Computed properties of Sn3C4 (C2/m)

This crystal was modelled from Ge3C4 (C2/m; itself made from C by substitution) by replacing Ge by Sn.

Method
We optimised the atoms and lattice with plane-wave r2SCAN in VASP, keeping the symmetry. For comparison we relaxed it with PBEsol (GPAW) and the machine-learned potential PET-OMAD-S.

Computing times, on virtual CPUs of a shared Intel Xeon server
Method | k-points | One run
r2SCAN (VASP) | 10×10×4 | not given
r2SCAN (GPAW) | 10×10×4 | 19 min on 8 CPUs
PBEsol (GPAW) | 10×10×4 | 5.9 min on 8 CPUs
TPSS (VASP) | 10×10×4 | not given
rMS-RPBEl (VASP) | 10×10×4 | not given
HSE06 (VASP) | 10×10×4 | not given
PET-OMAD-S | n/a | under 1 s on 1 CPU
One run is the wall time to compute the 14-atom cell from scratch, at fixed geometry with those k-points, plus any analysis of its bands, orbitals and charges, which differs between methods. HSE06 (VASP) takes its exact exchange from every second k-point along each axis.

A machine-learned potential finds that this structure, once disturbed, distorts and gains at least 129 meV per atom. The formation energy's elemental references include diamond-cubic C. The density of states is a broadened average over interpolated bands, and can be 20% or more from the value at the Fermi level itself.

Structure
Monoclinic, C2/m (No. 12), with a = 15.089 Å, b = 3.467 Å, c = 8.576 Å, β = 112.6°
C 4i (0.2758, 0, 0.303), 4i (0.5490, 0, 0.073), 4i (0.0028, 0, 0.591), 4i (0.2770, 0, 0.480)
Sn 4i (0.1384, 0, 0.076), 4i (0.1541, 0, 0.759), 4i (0.5670, 0, 0.344)

Properties
Method | Formation energy (eV/atom) | Volume per atom (Å³) | Density of states within 0.4 eV of E_F (states/eV per atom)
r2SCAN | 0.958 | 14.80 | 0.06
PBEsol | 0.952 | 14.49 | 0.09
PET-OMAD-S | 0.936 | 14.45 | n/a

It has no band gap in r2SCAN, and the states at the Fermi level are mainly C p and Sn p.

Stability
At 0 K, PET-OMAD-S finds it unstable, with imaginary vibration at the zone centre (down to 457i cm⁻¹). In r2SCAN it is unstable against its elements.